Y4Mn3ZnO12 (P-1)

The starting structure is that of MgLa4Ti3O12 (P-1), with Ti replaced by Mn, Mg replaced by Zn, and La replaced by Y.

Method
VASP relaxed the atoms and the lattice in PBE+U, with PBE PAW potentials (O, Mn_pv, Zn, Y_sv), a 520 eV cutoff, Gaussian smearing of 0.05 eV, U = 3.9 eV on Mn d and 4×4×3 k-points along the computed cell's own vectors. r2SCAN was run once at that geometry, with no U, from the same starting spins. The spins are collinear and spin–orbit coupling is left out, so no moment has an orbital part. An atom's moment is the part within a sphere round it, so the atoms' moments needn't add up to the cell's. In a test, such moments on V to Ni lay typically 0.2 to 0.4 μB from measured ordered moments. In a test, a search of spin orders like the one below ended with antiparallel spins for three in four known antiferromagnets, and with parallel ones for seven in eight ferromagnets.

Computing times, on virtual CPUs of a shared Intel Xeon server
Method | k-points | Work | Runs | Total CPU time
PBE+U (VASP) | 4×4×3 | 1 cell of 20 atoms, relaxed | 5 | 2.4 h
r2SCAN (VASP) | 4×4×3 | 1 cell of 20 atoms, fixed geometry | 1 | 56 min
A total includes any relaxation, mostly from another method's geometry, and further runs for band edges, spin states, other properties or references, whose cells and meshes can differ.

The PBE+U formation energy is against the pure elements, each relaxed by the same method but with no U on Mn. It includes the fitted corrections of Wang et al. (2021) that the Materials Project uses: −0.687 eV for each O and −1.668 eV for each Mn. In a test on known compounds, such values lay typically 0.05 eV per atom from measured enthalpies, and over 0.18 in one case of ten. It doesn't show whether the crystal is stable against other compounds.

Structure
The crystal is triclinic (P-1). Its 20-atom cell in fractional coordinates:
a, b, c = 5.305, 5.699, 7.628 Å; α, β, γ = 89.91°, 90.71°, 90.75°
O 0.1201 0.5446 0.7404
O 0.196 0.8145 0.0552
O 0.1766 0.7917 0.4373
O 0.2934 0.3216 0.0613
O 0.2951 0.3192 0.4448
O 0.3868 0.0398 0.7574
O 0.6132 0.9602 0.2426
O 0.7049 0.6808 0.5552
O 0.7066 0.6784 0.9387
O 0.8234 0.2083 0.5627
O 0.804 0.1855 0.9448
O 0.8799 0.4554 0.2596
Mn 0 0.5 0
Mn 0 0.5 0.5
Mn 0.5 0 0
Zn 0.5 0 0.5
Y 0.0186 0.0729 0.2499
Y 0.4787 0.5775 0.2546
Y 0.5213 0.4225 0.7454
Y 0.9814 0.9271 0.7501

Spin moments in μB, in the same order of atoms:
PBE+U: −0.02 −0.01 −0.03 0.01 −0.02 −0.02 −0.02 −0.02 0.01 −0.03 −0.01 −0.02 3.89 3.19 3.83 −0.01 0.01 0.02 0.02 0.01
r2SCAN: 0.02 0.02 0.00 0.04 0.01 0.00 0.00 0.01 0.04 0.00 0.02 0.02 3.75 2.99 3.68 0.00 0.02 0.02 0.02 0.02

Results
Property | Method and value
Net spin moment of the 20-atom cell | PBE+U gives 11.00 μB, r2SCAN gives 11.00 μB
Formation energy | PBE+U gives −2.986 eV/atom
Volume | PBE+U gives 11.53 Å³ per atom

In PBE+U the state given has parallel spins, and a gap at the computed k-points. Its spins started with sizes of 5 μB on Mn. The crystal was first relaxed from a start with parallel spins, and two other patterns of signs were then tried at that geometry. The first state is the one given. The nearest other had antiparallel spins that don't cancel, with a net moment of 5.00 μB for this cell, and lay 25 meV per atom of Mn above it. An order that wasn't tried may lie lower. The relaxation kept the symmetry of the atoms and their starting spins. Any distortions of under 0.02 Å were then averaged out.